Computed properties of Mg2Y2Au2AgZn (P-4m2)

This crystal was modelled from Mg2Sc2Au2AgZn (P-4m2) by replacing Sc by Y.

The DFT code relaxed the cell in r2SCAN, with the DFT code's soft PAW datasets, plane waves to 500 eV, Gaussian smearing of 0.1 eV. A copy was also relaxed with PBEsol and the machine-learned potential PET-MAD-S 1.6.

Computing times, on virtual CPUs of a shared AMD EPYC server
Method | k-points | One run
r2SCAN | 9×9×6 | 92 s on 1 CPU
PBEsol | 9×9×6 | 55 s on 1 CPU
r2SCAN+SOC | 9×9×6 | 97 s on 2 CPUs
HSEsol | 7×7×5 | 64 s on 6 CPUs
HSE06 | 7×7×5 | 66 s on 6 CPUs
PET-MAD-S 1.6 | n/a | under 1 s on 1 CPU
One run is the wall time to compute the 8-atom cell from scratch, at fixed geometry with those k-points, plus any analysis of its bands, orbitals and charges, which differs between methods.

The resistivity is only the part that phonons cause in a perfect, ordered crystal, by the Boltzmann equation with harmonic phonons and no thermal expansion. In tests, half of 74 compounds measured 1.1 to 2 times r2SCAN's value, or 1.2 to 2.1 times PBEsol's, in part from their defects. A quarter measured more, carbides often several times as much, and a few about a third less than was computed. Spin-orbit coupling is left out, and can matter with Au: in tests with Ta, W, Re, Ir and Pt, leaving it out put the resistivity 4 to 36% low. The mean over directions is the inverse of the mean conductivity, and is near a polycrystal's value.

The crystal is tetragonal, P-4m2 (No. 115), with a = 4.862 Å, c = 6.890 Å. Its sites are Mg 2g (1/2, 0, 0.251); Y 2g (0, 1/2, 0.254); Zn 1c (1/2, 1/2, 1/2); Ag 1a (0, 0, 0); Au 1b (1/2, 1/2, 0), 1d (0, 0, 1/2).

Property | r2SCAN | PBEsol | PET-MAD-S 1.6
Formation energy (eV/atom) | −0.585 | −0.568 | −0.585
Volume per atom (Å³) | 20.36 | 19.85 | 20.61
Resistivity from phonons at 300 K (mean over directions), in μΩ cm | 28.4 | 27.3 | n/a
Bulk modulus (GPa) | n/a | 83 | 66

It has no band gap in r2SCAN. It has none in HSEsol or HSE06 either.

At 0 K, r2SCAN finds no imaginary vibration in a supercell of 144 atoms.